Computed properties of InNbSi2 (R3m)

InNbSi2 was modelled from InVGe2 (R3m; itself made from SiGe by substitution) by replacing V by Nb, then replacing Ge by Si.

VASP relaxed the cell in PBEsol, with PBE PAW potentials (Si, Nb_sv, In_d), a 500 eV cutoff, Gaussian smearing of 0.1 eV. A copy was also relaxed with the machine-learned potential PET-OMat-S, r2SCAN (VASP) and PBE (GPAW).

Computing times, on virtual CPUs of a shared server
Method | k-points | One run
PBEsol (VASP) | 11×11×11 | not given
PBE (GPAW) | 11×11×11 | 3.7 min on 8 CPUs
r2SCAN (VASP) | 11×11×11 | not given
PET-OMat-S | n/a | under 1 s on 1 CPU
One run is the wall time to compute the 4-atom cell from scratch, at fixed geometry with those k-points, plus any analysis of its bands, orbitals and charges, which differs between methods.

The density of states is a broadened average over interpolated bands, and can be 20% or more from the value at the Fermi level itself. The Fermi velocity is from interpolated bands, which at times puts it 10 to 20% too low.

The crystal is trigonal (R3m). Its primitive cell in JSON:
{"lattice_angstrom": [[1.7226, 2.9836, 0.0], [-1.7226, 2.9836, 0.0], [0.0, -1.9891, 7.2212]], "species": ["Nb", "Si", "Si", "In"], "fractional": [[0.4545, 0.4545, 0.3636], [0.5845, 0.5845, 0.7535], [0.193, 0.193, 0.579], [0.0179, 0.0179, 0.0538]]}

Property | PBEsol | PET-OMat-S | r2SCAN | PBE
Formation energy (eV/atom) | 0.071 | 0.113 | 0.120 | 0.112
Volume per atom (Å³) | 18.56 | 19.23 | 19.08 | 19.25
Bulk modulus (GPa) | n/a | 91 | n/a | n/a
Density of states at E_F (states/eV per atom) | 0.44 | n/a | 0.43 | 0.47
Mean Fermi velocity (10⁵ m/s) | 4.6 | n/a | 4.7 | 4.3

It has no band gap in PBEsol.

At 0 K, PET-OMat-S finds no imaginary vibration in a supercell of 16 atoms. In PBEsol it is unstable against its elements.